Relaxed structures: Mn2Fe4Ni

Films of Mn2Fe4Ni with (11-20) faces were cut to different thicknesses. Each has the bulk's composition, and bare surfaces. Indices refer to the conventional cell of the ordered crystal (R-3m). The in-plane lattice was held at the bulk's, and all atoms relaxed.

The (11-20) surface of Mn2Fe4Ni (R-3m), 4.8 Å film, spin-polarized, relaxed in PBEsol (doubtful):
28
Lattice="13.975 0 0 -0.4187 4.1687 0 0 0 16.6283" pbc="T T F"
Mn 4.852 1.212 6.434
Mn 8.705 2.957 6.434
Ni 6.988 0 6.54
Fe 12.947 0.58 6.597
Fe 10.91 1.684 6.552
Fe 2.646 2.485 6.552
Fe 0.609 3.589 6.597
Mn 8.931 0.888 7.57
Mn 4.625 3.281 7.57
Fe 2.949 0.392 7.696
Fe 0.852 1.501 7.715
Ni 6.778 2.084 7.663
Fe 12.705 2.668 7.715
Fe 10.607 3.776 7.696
Fe 12.914 0.584 8.913
Fe 10.817 1.692 8.932
Fe 2.74 2.477 8.932
Fe 0.642 3.585 8.913
Ni 6.988 0 8.966
Mn 4.834 1.196 9.059
Mn 8.722 2.972 9.059
Fe 0.819 1.505 10.032
Fe 12.738 2.664 10.032
Fe 2.855 0.4 10.077
Ni 6.778 2.084 10.088
Fe 10.701 3.768 10.077
Mn 8.914 0.873 10.194
Mn 4.642 3.296 10.194

The (11-20) surface of Mn2Fe4Ni (R-3m), 4.8 Å film, spin-polarized, relaxed in r2SCAN (doubtful):
28
Lattice="14.0107 0.0009 0 -0.4195 4.1766 0 0 0 16.6283" pbc="T T F"
Mn 5.022 1.141 5.886
Mn 8.569 3.036 5.886
Fe 12.959 0.562 6.27
Fe 10.881 1.778 6.271
Fe 2.71 2.399 6.271
Fe 0.633 3.616 6.27
Ni 7.005 0 6.522
Fe 3.013 0.369 7.55
Mn 8.898 1.001 7.581
Fe 0.858 1.505 7.616
Ni 6.796 2.089 7.599
Fe 12.733 2.672 7.616
Mn 4.693 3.177 7.581
Fe 10.578 3.809 7.55
Ni 7.005 0 9.029
Fe 12.943 0.584 9.012
Mn 4.903 1.089 9.047
Mn 8.688 3.089 9.047
Fe 0.648 3.594 9.012
Fe 10.788 1.721 9.078
Fe 2.804 2.457 9.078
Ni 6.796 2.089 10.106
Fe 2.92 0.311 10.358
Fe 0.842 1.528 10.359
Fe 12.749 2.65 10.359
Fe 10.671 3.867 10.358
Mn 8.779 0.948 10.743
Mn 4.813 3.229 10.743

The (11-20) surface of Mn2Fe4Ni (R-3m), 6.0 Å film, spin-polarized, relaxed in PBEsol (doubtful):
35
Lattice="13.975 0 0 -0.4187 4.1687 0 0 0 17.8377" pbc="T T F"
Mn 4.854 1.191 6.444
Mn 8.702 2.978 6.444
Ni 6.988 0 6.53
Fe 12.965 0.571 6.572
Fe 10.859 1.775 6.566
Fe 2.698 2.394 6.566
Fe 0.591 3.598 6.572
Mn 8.924 0.907 7.649
Mn 4.632 3.262 7.649
Fe 2.947 0.32 7.725
Fe 0.838 1.486 7.707
Ni 6.778 2.084 7.654
Fe 12.719 2.683 7.707
Fe 10.609 3.849 7.725
Ni 6.988 0 8.919
Fe 12.913 0.586 8.919
Mn 4.827 1.205 8.919
Fe 10.797 1.754 8.919
Fe 2.759 2.415 8.919
Mn 8.729 2.964 8.919
Fe 0.643 3.583 8.919
Fe 2.947 0.32 10.113
Fe 0.838 1.486 10.131
Fe 12.719 2.683 10.131
Fe 10.609 3.849 10.113
Mn 8.924 0.907 10.189
Ni 6.778 2.084 10.184
Mn 4.632 3.262 10.189
Ni 6.988 0 11.308
Fe 12.965 0.571 11.265
Fe 10.859 1.775 11.271
Fe 2.698 2.394 11.271
Fe 0.591 3.598 11.265
Mn 4.854 1.191 11.394
Mn 8.702 2.978 11.394
